Computed properties of Zr5Cu2In (I4/mmm)

Zr5Cu2In was derived from Zr5Cu2Al (I4/mmm) by replacing Al by In.

Structure relaxed by r2SCAN in the program VASP. Relaxed separately: PBEsol (Quantum ESPRESSO) and the machine-learned potential PET-OMat-S.

Computing times, on virtual CPUs of a shared Intel Xeon server
Method | k-points | One run
r2SCAN (VASP) | 8×8×8 | not given
r2SCAN (GPAW) | 8×8×8 | 10 min on 8 CPUs
PBEsol (Quantum ESPRESSO) | 8×8×8 | not given
rSCAN (VASP) | 8×8×8 | not given
SCAN+rVV10 (VASP) | 8×8×8 | not given
PET-OMat-S | n/a | under 1 s on 1 CPU
One run is the wall time to compute the 8-atom cell from scratch, at fixed geometry with those k-points, plus any analysis of its bands, orbitals and charges, which differs between methods.

The density of states is a broadened average over interpolated bands, and can be 20% or more from the value at the Fermi level itself.

The crystal is tetragonal (I4/mmm). Its primitive cell in fractional coordinates:
a, b, c = 4.368, 4.368, 8.839 Å; α, β, γ = 104.3°, 75.7°, 90°
In 0.5 0.5 0
Cu 0.2537 0.7463 0.4926
Cu 0.7463 0.2537 0.5074
Zr 0 0 0
Zr 0.6391 0.8609 0.7218
Zr 0.3609 0.1391 0.2782
Zr 0.1391 0.3609 0.7218
Zr 0.8609 0.6391 0.2782

Property | Method and value
Formation energy (eV/atom) | r2SCAN gives −0.193, PBEsol gives −0.204, PET-OMat-S gives −0.184
Volume per atom (Å³) | r2SCAN gives 19.75, PBEsol gives 19.03, PET-OMat-S gives 19.83
Bulk modulus (GPa) | PET-OMat-S gives 97
Density of states at E_F (states/eV per atom) | r2SCAN gives 0.81, PBEsol gives 0.82

It has no band gap in r2SCAN, and the states at the Fermi level are mainly Zr d.

At 0 K, PET-OMat-S finds no imaginary vibration in a supercell of 32 atoms.